MgHg2ZnO4 (Cm)

MgHg2ZnO4 was modelled from MgCd2ZnO4 (Cm; itself made from ZnO by substitution) by replacing Cd by Hg.

r2SCAN: meta-GGA DFT (our DFT code), gave the structure
HSE06: hybrid DFT (Quantum ESPRESSO), at the r2SCAN geometry
MACE-MPA-0: machine-learned potential, relaxed for itself

Computing times, on virtual CPUs of a shared AMD EPYC server
Method | k-points | One run
r2SCAN (our DFT code) | 8×8×4 | 90 s on 1 CPU
SCAN (VASP) | 8×8×4 | not given
HSE06 (Quantum ESPRESSO) | 4×4×3 | not given
MACE-MPA-0 | n/a | under 1 s on 1 CPU
One run is the wall time to compute the 8-atom cell from scratch, at fixed geometry with those k-points, plus any analysis of its bands, orbitals and charges, which differs between methods.

Spin-orbit coupling is left out of the properties listed below, though the crystal holds Hg.

data_MgHg2ZnO4
_symmetry_space_group_name_H-M 'Cm'
_symmetry_Int_Tables_number 8
_cell_length_a 11.242
_cell_length_b 3.353
_cell_length_c 6.163
_cell_angle_alpha 90
_cell_angle_beta 99.25
_cell_angle_gamma 90
loop_
_atom_site_label
_atom_site_fract_x
_atom_site_fract_y
_atom_site_fract_z
O1 0.4313 0 0.8453
O2 0.9486 0 0.2846
O3 0.1714 0 0.0083
O4 0.7106 0 0.5909
Mg1 0.2543 0 0.7522
Zn1 0.9964 0 0.9958
Hg1 0.4987 0 0.5267
Hg2 0.7385 0 0.2461

Mg has 4 O at 1.96 to 1.98 Å; Zn has 4 O at 1.94 to 2.00 Å; Hg has 4 O at 2.20 to 2.35 Å.

Property | r2SCAN | HSE06 | MACE-MPA-0
Band gap (eV) | 0.00 | 0.64 | n/a
Formation energy (eV/atom) | −1.220 | n/a | −1.227
Volume per atom (Å³) | 14.33 | n/a | 15.06
Bulk modulus (GPa) | n/a | n/a | 98

It has no band gap in r2SCAN.

At 0 K, r2SCAN finds a vibration that is very soft or unstable.